PdHgCu3 (C2/c)

This crystal was derived from PdAuCu3 (C2/c) by replacing Au by Hg.

Method
r2SCAN: meta-GGA DFT (our DFT code), gave the structure
PBEsol: plane-wave DFT (our DFT code), relaxed for itself
MACE-MPA-0: machine-learned potential, relaxed for itself
HSE12: hybrid DFT (our DFT code), at the r2SCAN geometry

Computing times, on virtual CPUs of a shared AMD EPYC server
Method | k-points | One run
r2SCAN (our DFT code) | 8×8×8 | 2 min on 2 CPUs
r2SCAN (VASP) | 8×8×8 | not given
PBEsol (our DFT code) | 8×8×8 | 2.3 min on 1 CPU
OFR2 (VASP) | 8×8×8 | not given
r2SCAN+rVV10 (our DFT code) | 8×8×8 | 85 s on 2 CPUs
HSE06 (our DFT code) | 8×8×8 | 2.4 min on 16 CPUs
HSE12 (our DFT code) | 8×8×8 | 2 min on 16 CPUs
MACE-MPA-0 | n/a | under 1 s on 1 CPU
One run is the wall time to compute the 10-atom cell from scratch, at fixed geometry with those k-points, plus any analysis of its bands, orbitals and charges, which differs between methods.

HSE12 tends to make a metal's bands too wide and its moments too large, so a GGA is often nearer to measurement. HSE12 is a refit of the screened hybrid HSE06, with more exact exchange. The density of states is a broadened average over interpolated bands, and can be 20% or more from the value at the Fermi level itself.

Structure
The crystal is monoclinic, C2/c (No. 15), with a = 4.524 Å, b = 14.066 Å, c = 4.530 Å, β = 104.8°. Its sites are Cu 4e (0, 0.4558, 1/4), 4e (0, 0.2502, 1/4), 4e (0, 0.0414, 1/4); Pd 4e (0, 0.1463, 3/4); Hg 4e (0, 0.6480, 1/4).

Properties
Property | Method and value
Formation energy (eV/atom) | r2SCAN gives −0.013, PBEsol gives −0.034, MACE-MPA-0 gives 0.000
Volume per atom (Å³) | r2SCAN gives 13.93, PBEsol gives 13.66, MACE-MPA-0 gives 14.52
Bulk modulus (GPa) | MACE-MPA-0 gives 123
Density of states at E_F (states/eV per atom) | r2SCAN gives 0.29, PBEsol gives 0.30, HSE12 gives 0.21
Highest phonon at Γ (cm⁻¹) | PBEsol gives 225, MACE-MPA-0 gives 202

It has no band gap in r2SCAN. It has none in HSE06 or HSE12 either.

Stability
At 0 K, PBEsol finds no imaginary vibration at the zone centre.